Computed properties of MgHg2O3 (Cmc21)

This crystal was modelled from MgZn2O3 (Cmc21; itself made from ZnO by substitution) by rearranging the Mg and Zn atoms into a pattern of space group Cmc21, then replacing Zn by Hg.

Method
We optimised the atoms and lattice with plane-wave PBE in VASP, keeping the symmetry. For comparison we relaxed it with the machine-learned potential MACE-MPA-0.

Computing times, on virtual CPUs of a shared server
Method | k-points | One run
PBE (VASP) | 7×5×7 | 3.9 min on 2 CPUs
r2SCAN (VASP) | 7×5×7 | 9 min on 6 CPUs
MACE-MPA-0 | n/a | under 1 s on 1 CPU
One run is the wall time to compute the 12-atom cell from scratch, at fixed geometry with those k-points, plus any analysis of its bands, orbitals and charges, which differs between methods.

Properties
Property | PBE | MACE-MPA-0
Formation energy (eV/atom) | −0.986 | −1.131
Volume per atom (Å³) | 16.16 | 16.12
Bulk modulus (GPa) | n/a | 91

It has no band gap in PBE.

Stability
At 0 K, MACE-MPA-0 finds no imaginary vibration in a supercell of 24 atoms.

Structure
The crystal is orthorhombic (Cmc21). Its primitive cell in fractional coordinates:
a, b, c = 3.516, 5.83, 9.623 Å; α, β, γ = 90°, 79.47°, 90°
O 0.4585 0.1202 0.083
O 0.8732 0.6202 0.2537
O 0.1006 0.0925 0.7987
O 0.5557 0.6575 0.8885
O 0.7759 0.1575 0.4482
O 0.231 0.5925 0.538
Mg 0.7752 0.4992 0.4496
Mg 0.5565 0.9992 0.8871
Hg 0.2186 0.9825 0.5628
Hg 0.444 0.5155 0.1119
Hg 0.8876 0.0155 0.2248
Hg 0.113 0.4825 0.7739

Mg has 4 O at 1.98 to 2.02 Å; Hg has 4 O at 2.27 to 2.32 Å.